Relaxed structures: InGaAl2P4

Films of InGaAl2P4 with (100) faces were cut to different thicknesses. Each has the bulk's composition, and bare surfaces. Indices refer to the conventional cell of the ordered crystal (I-42m). On the tetragonal axes of the simpler crystal in which Ga and In aren't told apart, (100) is of the type {110}. The in-plane lattice was held at the bulk's, and all atoms relaxed.

InGaAl2P4 (I-42m), relaxed in HSE06:
{"group": "I-42m", "cell": {"a": 5.584, "c": 11.103}, "sites": [["Al", "4d", 0, 0.5, 0.25], ["Ga", "2a", 0, 0, 0], ["In", "2b", 0, 0, 0.5], ["P", "8i", 0.2369, 0.2369, 0.1306]]}

InGaAl2P4 (I-42m), relaxed in r2SCAN+rVV10:
{"group": "I-42m", "cell": {"a": 5.572, "c": 11.067}, "sites": [["Al", "4d", 0, 0.5, 0.25], ["Ga", "2a", 0, 0, 0], ["In", "2b", 0, 0, 0.5], ["P", "8i", 0.2362, 0.2362, 0.1306]]}

The (100) surface of InGaAl2P4 (I-42m), 5.6 Å film, relaxed in HSE06:
16
Lattice="11.1063 0 0 0 5.5839 0 0 0 18.4195" pbc="T T F"
P 4.806 0.836 6.619
P 6.301 4.748 6.619
In 0 2.792 6.935
Ga 5.553 2.792 7.932
Al 3.429 0.158 8.31
Al 7.677 5.426 8.31
P 1.42 1.131 8.884
P 9.687 4.453 8.884
P 6.973 1.661 9.535
P 4.134 3.923 9.535
Al 8.982 2.634 10.109
Al 2.124 2.95 10.109
Ga 0 0 10.488
In 5.553 0 11.484
P 10.359 1.956 11.801
P 0.748 3.628 11.801

The (100) surface of InGaAl2P4 (I-42m), 5.6 Å film, relaxed in PBEsol:
16
Lattice="11.0633 0 0 0 5.5713 0 0 0 18.4195" pbc="T T F"
P 4.789 0.835 6.594
P 6.274 4.737 6.594
In 0 2.786 7.025
Ga 5.532 2.786 7.906
Al 3.419 0.173 8.314
Al 7.644 5.398 8.314
P 1.395 1.124 8.897
P 9.668 4.447 8.897
P 6.927 1.662 9.522
P 4.136 3.91 9.522
Al 8.951 2.612 10.106
Al 2.112 2.959 10.106
Ga 0 0 10.513
In 5.532 0 11.395
P 10.321 1.951 11.825
P 0.743 3.62 11.825

The (100) surface of InGaAl2P4 (I-42m), 5.6 Å film, relaxed in r2SCAN:
16
Lattice="11.0967 0 0 0 5.5844 0 0 0 18.4195" pbc="T T F"
P 4.801 0.838 6.609
P 6.296 4.746 6.609
In 0 2.792 6.984
Ga 5.548 2.792 7.927
Al 3.414 0.157 8.294
Al 7.683 5.427 8.294
P 1.419 1.136 8.899
P 9.678 4.448 8.899
P 6.967 1.656 9.52
P 4.129 3.928 9.52
Al 8.962 2.635 10.125
Al 2.135 2.95 10.125
Ga 0 0 10.492
In 5.548 0 11.436
P 10.349 1.954 11.81
P 0.748 3.63 11.81

The (100) surface of InGaAl2P4 (I-42m), 5.6 Å film, relaxed in r2SCAN+rVV10:
16
Lattice="11.0638 0 0 0 5.5738 0 0 0 18.4195" pbc="T T F"
P 4.783 0.837 6.6
P 6.281 4.737 6.6
In 0 2.787 7.002
Ga 5.532 2.787 7.915
Al 3.401 0.158 8.289
Al 7.663 5.415 8.289
P 1.41 1.134 8.906
P 9.654 4.44 8.906
P 6.942 1.653 9.513
P 4.122 3.921 9.513
Al 8.933 2.628 10.13
Al 2.131 2.945 10.13
Ga 0 0 10.504
In 5.532 0 11.417
P 10.315 1.95 11.819
P 0.749 3.624 11.819

The (100) surface of InGaAl2P4 (I-42m), 8.4 Å film, relaxed in HSE06:
24
Lattice="11.1063 0 0 0 5.5839 0 0 0 21.2051" pbc="T T F"
P 4.78 0.829 6.574
P 6.327 4.755 6.574
In 0 2.792 7.083
Ga 5.553 2.792 7.788
Al 3.255 0.295 8.245
Al 7.852 5.289 8.245
P 1.352 1.369 9.128
P 9.755 4.215 9.128
P 7.075 1.621 9.241
P 4.031 3.963 9.241
Ga 0 0 10.603
In 5.553 0 10.603
Al 2.526 2.792 10.603
Al 8.58 2.792 10.603
P 4.031 1.621 11.964
P 7.075 3.963 11.964
P 9.755 1.369 12.077
P 1.352 4.215 12.077
Al 7.852 0.295 12.96
Al 3.255 5.289 12.96
Ga 5.553 2.792 13.418
In 0 2.792 14.123
P 6.327 0.829 14.631
P 4.78 4.755 14.631

The (100) surface of InGaAl2P4 (I-42m), 8.4 Å film, relaxed in PBEsol:
24
Lattice="11.0633 0 0 0 5.5713 0 0 0 21.2051" pbc="T T F"
P 4.771 0.833 6.573
P 6.292 4.739 6.573
In 0 2.786 7.107
Ga 5.532 2.786 7.805
Al 3.252 0.315 8.266
Al 7.811 5.257 8.266
P 1.324 1.368 9.123
P 9.739 4.203 9.123
P 7.05 1.625 9.248
P 4.014 3.947 9.248
Ga 0 0 10.603
In 5.532 0 10.603
Al 2.495 2.786 10.603
Al 8.568 2.786 10.603
P 4.014 1.625 11.957
P 7.05 3.947 11.957
P 9.739 1.368 12.082
P 1.324 4.203 12.082
Al 7.811 0.315 12.939
Al 3.252 5.257 12.939
Ga 5.532 2.786 13.4
In 0 2.786 14.098
P 6.292 0.833 14.632
P 4.771 4.739 14.632

The (100) surface of InGaAl2P4 (I-42m), 8.4 Å film, relaxed in r2SCAN:
24
Lattice="11.0967 0 0 0 5.5844 0 0 0 21.2051" pbc="T T F"
P 4.775 0.834 6.566
P 6.321 4.75 6.566
In 0 2.792 7.11
Ga 5.548 2.792 7.789
Al 3.243 0.289 8.228
Al 7.854 5.295 8.228
P 1.349 1.365 9.131
P 9.747 4.22 9.131
P 7.073 1.623 9.233
P 4.023 3.961 9.233
Ga 0 0 10.603
In 5.548 0 10.603
Al 2.525 2.792 10.603
Al 8.571 2.792 10.603
P 4.023 1.623 11.972
P 7.073 3.961 11.972
P 9.747 1.365 12.074
P 1.349 4.22 12.074
Al 7.854 0.289 12.977
Al 3.243 5.295 12.977
Ga 5.548 2.792 13.416
In 0 2.792 14.095
P 6.321 0.834 14.64
P 4.775 4.75 14.64

The (100) surface of InGaAl2P4 (I-42m), 8.4 Å film, relaxed in r2SCAN+rVV10:
24
Lattice="11.0638 0 0 0 5.5738 0 0 0 21.2051" pbc="T T F"
P 4.76 0.835 6.567
P 6.303 4.739 6.567
In 0 2.787 7.114
Ga 5.532 2.787 7.794
Al 3.229 0.289 8.228
Al 7.835 5.285 8.228
P 1.339 1.363 9.131
P 9.725 4.211 9.131
P 7.054 1.621 9.236
P 4.01 3.953 9.236
Ga 0 0 10.603
In 5.532 0 10.603
Al 2.512 2.787 10.603
Al 8.552 2.787 10.603
P 4.01 1.621 11.969
P 7.054 3.953 11.969
P 9.725 1.363 12.074
P 1.339 4.211 12.074
Al 7.835 0.289 12.977
Al 3.229 5.285 12.977
Ga 5.532 2.787 13.411
In 0 2.787 14.091
P 6.303 0.835 14.638
P 4.76 4.739 14.638

The (100) surface of InGaAl2P4 (I-42m), 11.1 Å film, relaxed in HSE06:
32
Lattice="11.1063 0 0 0 5.5839 0 0 0 23.9908" pbc="T T F"
P 4.768 0.814 6.539
P 6.338 4.77 6.539
In 0 2.792 7.136
Ga 5.553 2.792 7.733
Al 3.279 0.24 8.222
Al 7.827 5.344 8.222
P 1.439 1.366 9.136
P 9.667 4.218 9.136
P 7.033 1.66 9.228
P 4.074 3.924 9.228
Ga 0 0 10.48
In 5.553 0 10.596
Al 2.692 2.694 10.658
Al 8.415 2.889 10.658
P 9.687 1.338 11.887
P 1.419 4.246 11.887
P 4.134 1.454 12.103
P 6.972 4.13 12.103
Al 8.245 0.098 13.333
Al 2.862 5.486 13.333
In 0 2.792 13.395
Ga 5.553 2.792 13.51
P 1.48 1.132 14.762
P 9.627 4.452 14.762
P 6.993 1.426 14.854
P 4.114 4.158 14.854
Al 8.832 2.552 15.769
Al 2.274 3.032 15.769
Ga 0 0 16.257
In 5.553 0 16.855
P 10.321 1.978 17.452
P 0.785 3.606 17.452

The (100) surface of InGaAl2P4 (I-42m), 11.1 Å film, relaxed in PBEsol:
32
Lattice="11.0633 0 0 0 5.5713 0 0 0 23.9908" pbc="T T F"
P 4.756 0.817 6.539
P 6.307 4.755 6.539
In 0 2.786 7.182
Ga 5.532 2.786 7.745
Al 3.271 0.255 8.241
Al 7.792 5.317 8.241
P 1.416 1.366 9.146
P 9.647 4.206 9.146
P 7.011 1.668 9.228
P 4.052 3.903 9.228
Ga 0 0 10.493
In 5.532 0 10.576
Al 2.672 2.681 10.668
Al 8.391 2.89 10.668
P 9.659 1.335 11.892
P 1.405 4.236 11.892
P 4.127 1.451 12.099
P 6.936 4.121 12.099
Al 8.204 0.105 13.323
Al 2.859 5.467 13.323
In 0 2.786 13.415
Ga 5.532 2.786 13.498
P 1.48 1.117 14.762
P 6.948 1.42 14.845
P 4.116 4.151 14.845
P 9.584 4.454 14.762
Al 8.803 2.531 15.75
Al 2.261 3.04 15.75
Ga 0 0 16.246
In 5.532 0 16.809
P 10.288 1.969 17.452
P 0.775 3.602 17.452

The (100) surface of InGaAl2P4 (I-42m), 11.1 Å film, relaxed in r2SCAN:
32
Lattice="11.0967 0 0 0 5.5844 0 0 0 23.9908" pbc="T T F"
P 4.764 0.819 6.534
P 6.333 4.765 6.534
In 0 2.792 7.164
Ga 5.548 2.792 7.738
Al 3.264 0.234 8.206
Al 7.833 5.351 8.206
P 1.433 1.36 9.14
P 9.663 4.225 9.14
P 7.033 1.662 9.22
P 4.064 3.923 9.22
Ga 0 0 10.486
In 5.548 0 10.59
Al 2.687 2.694 10.655
Al 8.409 2.89 10.655
P 9.679 1.337 11.887
P 1.418 4.248 11.887
P 4.131 1.456 12.104
P 6.966 4.129 12.104
Al 8.236 0.098 13.335
Al 2.861 5.486 13.335
In 0 2.792 13.401
Ga 5.548 2.792 13.505
P 1.485 1.13 14.77
P 9.612 4.454 14.77
P 6.982 1.433 14.85
P 4.115 4.152 14.85
Al 8.812 2.559 15.784
Al 2.285 3.026 15.784
Ga 0 0 16.253
In 5.548 0 16.827
P 10.312 1.973 17.456
P 0.785 3.612 17.456

The (100) surface of InGaAl2P4 (I-42m), 11.1 Å film, relaxed in r2SCAN+rVV10:
32
Lattice="11.0638 0 0 0 5.5738 0 0 0 23.9908" pbc="T T F"
P 4.748 0.819 6.539
P 6.316 4.755 6.539
In 0 2.787 7.175
Ga 5.532 2.787 7.742
Al 3.248 0.233 8.208
Al 7.816 5.341 8.208
P 1.422 1.359 9.146
P 9.642 4.215 9.146
P 7.016 1.661 9.223
P 4.048 3.913 9.223
Ga 0 0 10.492
In 5.532 0 10.583
Al 2.676 2.688 10.66
Al 8.388 2.886 10.66
P 9.653 1.334 11.89
P 1.411 4.24 11.89
P 4.121 1.453 12.1
P 6.943 4.121 12.1
Al 8.208 0.099 13.331
Al 2.856 5.475 13.331
In 0 2.787 13.407
Ga 5.532 2.787 13.498
P 1.484 1.126 14.768
P 6.954 1.428 14.845
P 4.11 4.146 14.845
P 9.58 4.448 14.768
Al 8.78 2.554 15.782
Al 2.284 3.02 15.782
Ga 0 0 16.249
In 5.532 0 16.816
P 10.28 1.968 17.452
P 0.784 3.606 17.452

The (100) surface of InGaAl2P4 (I-42m), 13.9 Å film, relaxed in HSE06:
40
Lattice="11.1063 0 0 0 5.5839 0 0 0 26.7764" pbc="T T F"
P 4.769 0.817 6.539
P 6.337 4.767 6.539
In 0 2.792 7.102
Ga 5.553 2.792 7.738
Al 3.284 0.258 8.229
Al 7.822 5.326 8.229
P 1.433 1.387 9.122
P 9.674 4.197 9.122
P 7.02 1.643 9.238
P 4.087 3.941 9.238
Ga 0 0 10.457
In 5.553 0 10.633
Al 2.67 2.737 10.647
Al 8.436 2.847 10.647
P 9.709 1.303 11.894
P 1.397 4.281 11.894
P 4.07 1.457 12.089
P 7.036 4.127 12.089
Al 2.731 0 13.388
Al 8.375 0 13.388
In 0 2.792 13.388
Ga 5.553 2.792 13.388
P 7.036 1.457 14.688
P 4.07 4.127 14.688
P 1.397 1.303 14.882
P 9.709 4.281 14.882
In 5.553 0 16.144
Al 8.436 2.737 16.129
Al 2.67 2.847 16.129
Ga 0 0 16.319
P 4.087 1.643 17.538
P 7.02 3.941 17.538
P 9.674 1.387 17.654
P 1.433 4.197 17.654
Al 7.822 0.258 18.547
Al 3.284 5.326 18.547
Ga 5.553 2.792 19.038
In 0 2.792 19.674
P 6.337 0.817 20.238
P 4.769 4.767 20.238

The (100) surface of InGaAl2P4 (I-42m), 13.9 Å film, relaxed in PBEsol:
40
Lattice="11.0633 0 0 0 5.5713 0 0 0 26.7764" pbc="T T F"
P 4.757 0.818 6.54
P 6.306 4.753 6.54
In 0 2.786 7.145
Ga 5.532 2.786 7.75
Al 3.278 0.275 8.252
Al 7.786 5.297 8.252
P 1.41 1.391 9.134
P 9.653 4.18 9.134
P 6.994 1.649 9.241
P 4.069 3.922 9.241
Ga 0 0 10.468
In 5.532 0 10.624
Al 2.655 2.726 10.659
Al 8.409 2.845 10.659
P 9.674 1.294 11.898
P 1.389 4.277 11.898
P 4.062 1.456 12.092
P 7.001 4.115 12.092
Al 2.725 0 13.388
Al 8.338 0 13.388
In 0 2.786 13.388
Ga 5.532 2.786 13.388
P 7.001 1.456 14.684
P 4.062 4.115 14.684
P 1.389 1.294 14.879
P 9.674 4.277 14.879
Al 8.409 2.726 16.118
Al 2.655 2.845 16.118
In 5.532 0 16.153
Ga 0 0 16.309
P 4.069 1.649 17.535
P 6.994 3.922 17.535
P 9.653 1.391 17.642
P 1.41 4.18 17.642
Al 7.786 0.275 18.524
Al 3.278 5.297 18.524
Ga 5.532 2.786 19.026
In 0 2.786 19.631
P 6.306 0.818 20.237
P 4.757 4.753 20.237

The (100) surface of InGaAl2P4 (I-42m), 13.9 Å film, relaxed in r2SCAN:
40
Lattice="11.0967 0 0 0 5.5844 0 0 0 26.7764" pbc="T T F"
P 4.765 0.822 6.532
P 6.331 4.763 6.532
In 0 2.792 7.129
Ga 5.548 2.792 7.742
Al 3.27 0.252 8.212
Al 7.827 5.332 8.212
P 1.428 1.381 9.126
P 9.669 4.203 9.126
P 7.02 1.644 9.229
P 4.077 3.94 9.229
Ga 0 0 10.461
In 5.548 0 10.628
Al 2.668 2.737 10.644
Al 8.429 2.848 10.644
P 9.7 1.301 11.892
P 1.397 4.283 11.892
P 4.068 1.461 12.09
P 7.028 4.123 12.09
Al 2.731 0 13.388
Al 8.366 0 13.388
In 0 2.792 13.388
Ga 5.548 2.792 13.388
P 7.028 1.461 14.686
P 4.068 4.123 14.686
P 1.397 1.301 14.885
P 9.7 4.283 14.885
In 5.548 0 16.149
Al 8.429 2.737 16.132
Al 2.668 2.848 16.132
Ga 0 0 16.316
P 4.077 1.644 17.547
P 7.02 3.94 17.547
P 9.669 1.381 17.651
P 1.428 4.203 17.651
Al 7.827 0.252 18.564
Al 3.27 5.332 18.564
Ga 5.548 2.792 19.035
In 0 2.792 19.648
P 6.331 0.822 20.245
P 4.765 4.763 20.245

The (100) surface of InGaAl2P4 (I-42m), 13.9 Å film, relaxed in r2SCAN+rVV10:
40
Lattice="11.0638 0 0 0 5.5738 0 0 0 26.7764" pbc="T T F"
P 4.749 0.821 6.538
P 6.315 4.752 6.538
In 0 2.787 7.141
Ga 5.532 2.787 7.749
Al 3.255 0.252 8.218
Al 7.809 5.322 8.218
P 1.417 1.382 9.133
P 9.647 4.192 9.133
P 7 1.643 9.235
P 4.064 3.931 9.235
Ga 0 0 10.467
In 5.532 0 10.629
Al 2.658 2.731 10.651
Al 8.406 2.843 10.651
P 9.672 1.297 11.895
P 1.392 4.277 11.895
P 4.058 1.459 12.092
P 7.006 4.115 12.092
Al 2.724 0 13.388
Al 8.34 0 13.388
In 0 2.787 13.388
Ga 5.532 2.787 13.388
P 7.006 1.459 14.684
P 4.058 4.115 14.684
P 1.392 1.297 14.881
P 9.672 4.277 14.881
In 5.532 0 16.148
Al 8.406 2.731 16.126
Al 2.658 2.843 16.126
Ga 0 0 16.309
P 4.064 1.643 17.541
P 7 3.931 17.541
P 9.647 1.382 17.643
P 1.417 4.192 17.643
Al 7.809 0.252 18.559
Al 3.255 5.322 18.559
Ga 5.532 2.787 19.028
In 0 2.787 19.636
P 6.315 0.821 20.238
P 4.749 4.752 20.238
